Relaxed structures: Rb4In2S5

In Rb4In2S5, one In atom in 8 (site 2 of 2) was replaced by Zn, Hg or Tl. All runs used one cell of 44 atoms, in which the atoms and the lattice relaxed.

Rb4In2S5 (P-1), relaxed in r2SCAN:
{"group": "P-1", "cell": {"a": 7.651, "b": 9.398, "c": 10.918, "alpha": 72.83, "beta": 70.74, "gamma": 85.71}, "sites": [["In", "2i", 0.3768, 0.9087, 0.67], ["In", "2i", 0.4699, 0.501, 0.1593], ["Rb", "2i", 0.0036, 0.2897, 0.4159], ["Rb", "2i", 0.0416, 0.6868, 0.0458], ["Rb", "2i", 0.2738, 0.9728, 0.1608], ["Rb", "2i", 0.3889, 0.3184, 0.5898], ["S", "2i", 0.2309, 0.021, 0.8479], ["S", "2i", 0.2434, 0.6085, 0.317], ["S", "2i", 0.2882, 0.0215, 0.4574], ["S", "2i", 0.3035, 0.635, 0.731], ["S", "2i", 0.3264, 0.344, 0.0664]]}

Rb4In2S5 (P-1), relaxed in PBEsol:
{"group": "P-1", "cell": {"a": 7.573, "b": 9.309, "c": 10.812, "alpha": 72.76, "beta": 70.75, "gamma": 85.81}, "sites": [["In", "2i", 0.3762, 0.9077, 0.6712], ["In", "2i", 0.4702, 0.5023, 0.1593], ["Rb", "2i", 0.0045, 0.2914, 0.4157], ["Rb", "2i", 0.0436, 0.6864, 0.045], ["Rb", "2i", 0.2743, 0.9729, 0.1619], ["Rb", "2i", 0.3937, 0.3152, 0.5904], ["S", "2i", 0.2302, 0.0207, 0.8507], ["S", "2i", 0.2418, 0.61, 0.3182], ["S", "2i", 0.2862, 0.022, 0.4575], ["S", "2i", 0.3004, 0.633, 0.731], ["S", "2i", 0.3237, 0.3428, 0.0683]]}

Zn substituting for In (site 2 of 2) in Rb4In2S5 (P-1), 1 in 8, spin-polarized, relaxed in r2SCAN:
44
Lattice="4.1224 -2.8369 -9.7881 7.0028 -9.265 0.061 -8.4491 -9.2628 0.0601" pbc="T T T"
Rb 4.397 -5.678 -9.344
Rb 3.574 -14.718 -9.222
S 6.439 -8.806 -9.119
S -1.325 -8.426 -8.855
Rb 6.549 -12.14 -8.47
S 1.851 -11.873 -8.266
S 9.992 -11.849 -8.29
Zn 0.47 -6.979 -8.211
In -0.53 -16.274 -8.126
Rb -1.704 -11.824 -8.141
S 2.274 -7.92 -7.122
S 1.499 -17.179 -6.983
S 6.072 -15.016 -6.791
S -1.696 -14.82 -6.607
In 1.02 -19.588 -6.458
In 1.647 -10.254 -6.515
Rb 5.131 -8.363 -5.789
Rb 2.555 -4.71 -5.82
Rb 1.478 -13.817 -5.667
Rb -2.657 -8.231 -5.563
S 7.296 -10.752 -5.328
S -0.478 -10.571 -5.198
S -4.636 -10.793 -4.427
S 3.042 -10.808 -4.437
Rb 5.224 -13.203 -4.018
Rb 1.103 -7.489 -3.981
Rb -2.443 -13.103 -3.933
Rb 0.269 -16.689 -3.842
In 1.648 -1.852 -3.271
In 0.911 -11.002 -3.123
S 4.34 -6.571 -3.108
S -3.573 -6.488 -2.898
S 1.133 -4.24 -2.682
S 0.359 -13.36 -2.446
Rb 4.717 -9.545 -1.732
S -7.224 -9.536 -1.459
Rb -3.452 -9.489 -1.536
In 3.168 -5.164 -1.549
S 0.472 -9.402 -1.407
In 2.424 -14.175 -1.301
S -3.778 -12.653 -0.555
S 4.017 -12.502 -0.438
Rb -1.676 -15.635 -0.3
Rb -1.024 -6.534 -0.348

Zn substituting for In (site 2 of 2) in Rb4In2S5 (P-1), 1 in 8, spin-polarized, relaxed in PBEsol:
44
Lattice="3.9285 -2.8942 -9.7013 6.7782 -9.2696 0.0516 -8.2063 -9.2894 -0.0521" pbc="T T T"
Rb 3.597 -15.02 -9.233
Rb 4.144 -5.702 -9.232
S 6.123 -8.801 -9.008
S -1.328 -8.715 -8.962
S 2.036 -11.909 -8.261
In -0.55 -16.326 -8.179
Rb -1.65 -11.938 -8.22
S 9.521 -11.919 -8.221
Zn 0.173 -7.038 -8.177
Rb 5.8 -11.973 -8.14
S 1.466 -17.26 -7.075
S 2.069 -7.927 -7.099
S 5.902 -14.907 -6.671
S -1.659 -14.837 -6.665
In 0.923 -19.637 -6.509
In 1.605 -10.286 -6.536
Rb 1.469 -13.873 -5.757
Rb 2.206 -4.697 -5.792
Rb -2.496 -8.265 -5.749
Rb 4.902 -8.264 -5.715
S -0.52 -10.722 -5.272
S 6.975 -10.677 -5.236
S -4.502 -10.776 -4.466
S 2.982 -10.775 -4.446
Rb -2.457 -13.206 -4.036
Rb 5.021 -13.205 -4.01
Rb 0.977 -7.534 -3.954
Rb 0.32 -16.81 -3.928
In 0.856 -11.115 -3.187
In 1.554 -1.821 -3.189
S -3.34 -6.611 -3.056
S 4.135 -6.616 -3.065
S 0.338 -13.491 -2.601
S 1.024 -4.196 -2.618
Rb -3.108 -9.552 -1.644
Rb 4.246 -9.535 -1.578
S -7.098 -9.537 -1.489
In 3.047 -5.136 -1.528
In 2.361 -14.389 -1.438
S 0.431 -9.525 -1.444
S -3.614 -12.673 -0.695
S 3.826 -12.632 -0.514
Rb -1.664 -15.744 -0.443
Rb -1.036 -6.4 -0.394

Hg substituting for In (site 2 of 2) in Rb4In2S5 (P-1), 1 in 8, spin-polarized, relaxed in r2SCAN:
44
Lattice="4.0653 -2.9414 -9.8631 6.9994 -9.323 0.018 -8.4003 -9.2891 -0.0618" pbc="T T T"
Rb 3.63 -15.127 -9.464
Rb 4.327 -5.662 -9.363
S -1.421 -8.758 -9.261
S 6.359 -8.863 -9.187
S 9.605 -12.078 -8.37
Rb -1.387 -12.018 -8.392
S 2.145 -11.926 -8.391
Hg 0.205 -6.803 -8.371
In -0.472 -16.426 -8.344
Rb 5.888 -11.999 -8.179
S 1.552 -17.405 -7.274
S 2.283 -7.946 -7.189
S -1.522 -14.924 -6.789
In 0.964 -19.77 -6.665
S 6.027 -14.981 -6.606
In 1.742 -10.316 -6.643
Rb 1.726 -13.992 -5.865
Rb -2.609 -8.394 -5.885
Rb 5.11 -8.303 -5.754
Rb 2.325 -4.74 -5.789
S -0.41 -10.68 -5.383
S 7.249 -10.691 -5.267
S -4.611 -10.911 -4.628
S 3.106 -10.846 -4.55
Rb -2.418 -13.244 -4.154
Rb 0.343 -16.855 -4.112
Rb 5.25 -13.203 -3.982
Rb 0.964 -7.546 -4.049
In 0.951 -11.153 -3.303
S -3.452 -6.641 -3.198
In 1.676 -1.82 -3.229
S 4.216 -6.619 -3.116
S 0.431 -13.538 -2.735
S 1.105 -4.186 -2.613
Rb -3.204 -9.576 -1.728
In 2.429 -14.529 -1.601
In 3.147 -5.141 -1.554
S 0.551 -9.613 -1.504
S -7.014 -9.516 -1.524
Rb 4.093 -9.533 -1.535
S 4.086 -12.835 -0.759
S -3.68 -12.706 -0.709
Rb -1.698 -15.934 -0.502
Rb -0.975 -6.433 -0.431

Hg substituting for In (site 2 of 2) in Rb4In2S5 (P-1), 1 in 8, spin-polarized, relaxed in PBEsol:
44
Lattice="4.0236 -2.9372 -9.7539 6.9367 -9.2511 0.0042 -8.3006 -9.1993 -0.0784" pbc="T T T"
Rb 3.638 -15.045 -9.382
Rb 4.287 -5.629 -9.264
S 6.287 -8.817 -9.071
S -1.404 -8.713 -9.148
In -0.441 -16.286 -8.279
S 9.507 -11.999 -8.322
Rb -1.325 -11.922 -8.315
S 2.154 -11.839 -8.337
Hg 0.198 -6.79 -8.265
Rb 5.822 -11.918 -8.084
S 1.589 -17.25 -7.228
S 2.284 -7.87 -7.123
S -1.483 -14.786 -6.727
In 0.981 -19.601 -6.634
In 1.743 -10.233 -6.593
S 5.973 -14.844 -6.542
Rb 1.703 -13.855 -5.825
Rb -2.555 -8.307 -5.838
Rb 5.072 -8.228 -5.704
Rb 2.238 -4.683 -5.741
S -0.409 -10.6 -5.349
S 7.174 -10.606 -5.223
S -4.533 -10.819 -4.593
S 3.098 -10.763 -4.506
Rb 0.411 -16.744 -4.092
Rb -2.392 -13.157 -4.132
Rb 5.2 -13.114 -3.957
Rb 0.977 -7.515 -4.018
In 0.942 -11.077 -3.273
S -3.395 -6.597 -3.184
In 1.662 -1.816 -3.181
S 4.167 -6.594 -3.107
S 0.416 -13.454 -2.729
S 1.066 -4.166 -2.579
Rb -3.125 -9.498 -1.74
In 2.424 -14.42 -1.601
S 0.532 -9.534 -1.483
Rb 4.015 -9.46 -1.532
S -6.915 -9.419 -1.496
In 3.113 -5.116 -1.545
S 4.058 -12.715 -0.772
S -3.608 -12.591 -0.75
Rb -1.658 -15.791 -0.526
Rb -0.973 -6.348 -0.428

Tl substituting for In (site 2 of 2) in Rb4In2S5 (P-1), 1 in 8, relaxed in r2SCAN:
44
Lattice="4.0593 -2.952 -9.8874 6.9508 -9.3877 0.0118 -8.3624 -9.3686 -0.0374" pbc="T T T"
Rb 3.612 -15.148 -9.471
Rb 4.333 -5.748 -9.436
S -1.357 -8.921 -9.3
S 6.324 -8.897 -9.227
S 2.106 -12.062 -8.403
S 9.721 -12.102 -8.376
In -0.48 -16.536 -8.343
Rb -1.604 -12.106 -8.322
Rb 5.963 -12.073 -8.273
Tl 0.201 -7.102 -8.321
S 1.543 -17.505 -7.257
S 2.289 -8.104 -7.209
S -1.56 -15.055 -6.786
In 1.001 -19.887 -6.653
S 6.011 -15.019 -6.712
In 1.733 -10.488 -6.634
Rb 1.638 -14.102 -5.863
Rb -2.577 -8.39 -5.815
Rb 2.296 -4.72 -5.834
Rb 5.103 -8.373 -5.748
S -0.423 -10.762 -5.377
S 7.22 -10.785 -5.337
S -4.572 -10.935 -4.575
S 3.093 -10.931 -4.538
Rb 0.344 -16.994 -4.078
Rb -2.43 -13.327 -4.146
Rb 5.219 -13.314 -4.057
Rb 1.043 -7.617 -4.043
In 0.939 -11.215 -3.281
In 1.646 -1.833 -3.26
S -3.428 -6.658 -3.175
S 4.228 -6.651 -3.113
S 0.403 -13.602 -2.701
S 1.113 -4.218 -2.661
In 2.423 -14.574 -1.609
Rb -3.369 -9.6 -1.624
Rb 4.247 -9.606 -1.574
In 3.137 -5.169 -1.565
S -7.084 -9.625 -1.533
S 0.558 -9.649 -1.508
S -3.675 -12.799 -0.682
S 4.006 -12.838 -0.734
Rb -1.695 -15.98 -0.477
Rb -0.986 -6.56 -0.455

Tl substituting for In (site 2 of 2) in Rb4In2S5 (P-1), 1 in 8, relaxed in PBEsol:
44
Lattice="4.0277 -2.9285 -9.7953 6.8873 -9.3051 0.0056 -8.2725 -9.2763 -0.0322" pbc="T T T"
Rb 3.61 -15.01 -9.402
Rb 4.321 -5.703 -9.367
S -1.347 -8.844 -9.203
S 6.257 -8.825 -9.136
In -0.457 -16.375 -8.261
S 2.094 -11.962 -8.348
S 9.636 -12.002 -8.326
Rb -1.57 -11.986 -8.232
Rb 5.935 -11.965 -8.193
Tl 0.214 -7.036 -8.242
S 1.565 -17.329 -7.181
S 2.298 -8.02 -7.138
S -1.541 -14.897 -6.711
In 1.01 -19.698 -6.597
S 5.96 -14.869 -6.646
In 1.729 -10.391 -6.579
Rb 1.603 -13.954 -5.816
Rb -2.536 -8.293 -5.754
Rb 2.256 -4.659 -5.788
Rb 5.068 -8.284 -5.698
S -0.423 -10.656 -5.327
S 7.143 -10.685 -5.294
S -4.501 -10.835 -4.526
S 3.089 -10.838 -4.495
Rb -2.402 -13.218 -4.105
Rb 0.38 -16.856 -4.031
Rb 5.171 -13.213 -4.027
Rb 1.069 -7.566 -4
In 0.938 -11.115 -3.245
S -3.381 -6.611 -3.153
In 1.631 -1.821 -3.223
S 4.203 -6.611 -3.096
S 0.386 -13.489 -2.683
S 1.084 -4.194 -2.644
In 2.407 -14.446 -1.6
Rb -3.341 -9.513 -1.615
Rb 4.209 -9.527 -1.574
In 3.108 -5.132 -1.556
S 0.565 -9.55 -1.472
S -7.003 -9.524 -1.491
S -3.616 -12.672 -0.682
S 3.991 -12.716 -0.739
Rb -1.687 -15.827 -0.454
Rb -0.989 -6.499 -0.434
